Relaxed structures: Hf3Zr2S10

One point defect at a time was put into Hf3Zr2S10: S vacancy (site 1 of 5); S vacancy (site 2 of 5); Hf vacancy (site 2 of 2). The perfect cell has 45 atoms. Its lattice was held, and the atoms relaxed.

A neutral S vacancy (site 2 of 5) in Hf3Zr2S10 (P-3m1), 45-atom cell, spin-polarized, relaxed in PBE+D3(BJ) (VASP):
{"group": "P31m", "cell": {"a": 6.257, "c": 28.699}, "sites": [["Hf", "3c", 0, 0.6666, 0.8], ["Hf", "3c", 0, 0.6667, 0.0002], ["Hf", "3c", 0, 0.6667, 0.2004], ["S", "1a", 0, 0, 0.0505], ["S", "1a", 0, 0, 0.2509], ["S", "1a", 0, 0, 0.4516], ["S", "1a", 0, 0, 0.8503], ["S", "2b", "1/3", "2/3", 0.0506], ["S", "2b", "1/3", "2/3", 0.2509], ["S", "2b", "1/3", "2/3", 0.452], ["S", "2b", "1/3", "2/3", 0.6526], ["S", "2b", "1/3", "2/3", 0.8503], ["S", "3c", 0, 0.3002, 0.5492], ["S", "3c", 0, 0.3327, 0.7492], ["S", "3c", 0, 0.3332, 0.349], ["S", "3c", 0, 0.3333, 0.9496], ["S", "3c", 0, "1/3", 0.1499], ["Zr", "3c", 0, 0.616, 0.5965], ["Zr", "3c", 0, 0.6663, 0.4002]]}

A neutral Hf vacancy (site 2 of 2) in Hf3Zr2S10 (P-3m1), 45-atom cell, relaxed in PBE+D3(BJ) (VASP):
{"group": "P-1", "cell": {"a": 6.257, "b": 6.257, "c": 28.699, "alpha": 90.0, "beta": 90.0, "gamma": 120.0}, "sites": [["Hf", "2i", 0.1307, 0.7918, 0.004], ["Hf", "2i", 0.1311, 0.8419, 0.7993], ["Hf", "2i", 0.2022, 0.8249, 0.2009], ["Hf", "2i", 0.4639, 0.5083, 0.7995], ["S", "2i", 0.0979, 0.532, 0.9402], ["S", "2i", 0.1304, 0.174, 0.85], ["S", "2i", 0.132, 0.5086, 0.7489], ["S", "2i", 0.1548, 0.1691, 0.6509], ["S", "2i", 0.1555, 0.5024, 0.5484], ["S", "2i", 0.1778, 0.1643, 0.4516], ["S", "2i", 0.1786, 0.4975, 0.3491], ["S", "2i", 0.2022, 0.1586, 0.2511], ["S", "2i", 0.2037, 0.4918, 0.1506], ["S", "2i", 0.2835, 0.2313, 0.0259], ["S", "2i", 0.442, 0.187, 0.9637], ["S", "2i", 0.4643, 0.1749, 0.7489], ["S", "2i", 0.4655, 0.8432, 0.85], ["S", "2i", 0.4881, 0.8358, 0.6509], ["S", "2i", 0.4888, 0.169, 0.5484], ["Zr", "2i", 0.1552, 0.8358, 0.5997], ["Zr", "2i", 0.1782, 0.8309, 0.4003], ["Zr", "2i", 0.4885, 0.5024, 0.5996]]}
